Relaxed structures: HfW4Se10

In HfW4Se10, every Hf atom was replaced by Ti, Ge or Zr. Each began in the structure of HfW4Se10, and the atoms and the lattice relaxed within its symmetry.

TiW4Se10 (P-3m1), unstable to distortion according to a learned potential, relaxed in rev-vdW-DF2 (VASP):
{"group": "P-3m1", "cell": {"a": 3.347, "c": 31.912}, "sites": [["Se", "2d", "1/3", "2/3", 0.0509], ["Se", "2d", "1/3", "2/3", 0.2505], ["Se", "2d", "1/3", "2/3", 0.4521], ["Se", "2d", "1/3", "2/3", 0.6538], ["Se", "2d", "1/3", "2/3", 0.8553], ["Ti", "1a", 0, 0, 0], ["W", "2c", 0, 0, 0.1976], ["W", "2c", 0, 0, 0.3992]]}

GeW4Se10 (P-3m1), unstable to distortion according to a learned potential, relaxed in rev-vdW-DF2 (VASP):
{"group": "P-3m1", "cell": {"a": 3.391, "c": 31.629}, "sites": [["Ge", "1a", 0, 0, 0], ["Se", "2d", "1/3", "2/3", 0.0501], ["Se", "2d", "1/3", "2/3", 0.2523], ["Se", "2d", "1/3", "2/3", 0.4525], ["Se", "2d", "1/3", "2/3", 0.6527], ["Se", "2d", "1/3", "2/3", 0.8529], ["W", "2c", 0, 0, 0.1998], ["W", "2c", 0, 0, 0.3999]]}

ZrW4Se10 (P-3m1), unstable to distortion according to a learned potential, relaxed in rev-vdW-DF2 (VASP):
{"group": "P-3m1", "cell": {"a": 3.409, "c": 31.518}, "sites": [["Se", "2d", "1/3", "2/3", 0.0562], ["Se", "2d", "1/3", "2/3", 0.253], ["Se", "2d", "1/3", "2/3", 0.4528], ["Se", "2d", "1/3", "2/3", 0.6522], ["Se", "2d", "1/3", "2/3", 0.8519], ["W", "2c", 0, 0, 0.2005], ["W", "2c", 0, 0, 0.4003], ["Zr", "1a", 0, 0, 0]]}

GeW4Se10 (P-3m1), held on the lattice of HfW4Se10, relaxed in r2SCAN+rVV10 (VASP):
{"group": "P-3m1", "cell": {"a": 3.439, "c": 31.505}, "sites": [["Ge", "1a", 0, 0, 0], ["Se", "2d", "1/3", "2/3", 0.0485], ["Se", "2d", "1/3", "2/3", 0.2507], ["Se", "2d", "1/3", "2/3", 0.4512], ["Se", "2d", "1/3", "2/3", 0.6513], ["Se", "2d", "1/3", "2/3", 0.8518], ["W", "2c", 0, 0, 0.1995], ["W", "2c", 0, 0, 0.3999]]}

GeW4Se10 (P-3m1), held on the lattice of HfW4Se10, relaxed in rev-vdW-DF2 (VASP):
{"group": "P-3m1", "cell": {"a": 3.405, "c": 31.574}, "sites": [["Ge", "1a", 0, 0, 0], ["Se", "2d", "1/3", "2/3", 0.05], ["Se", "2d", "1/3", "2/3", 0.2522], ["Se", "2d", "1/3", "2/3", 0.4524], ["Se", "2d", "1/3", "2/3", 0.6526], ["Se", "2d", "1/3", "2/3", 0.8528], ["W", "2c", 0, 0, 0.1998], ["W", "2c", 0, 0, 0.3999]]}
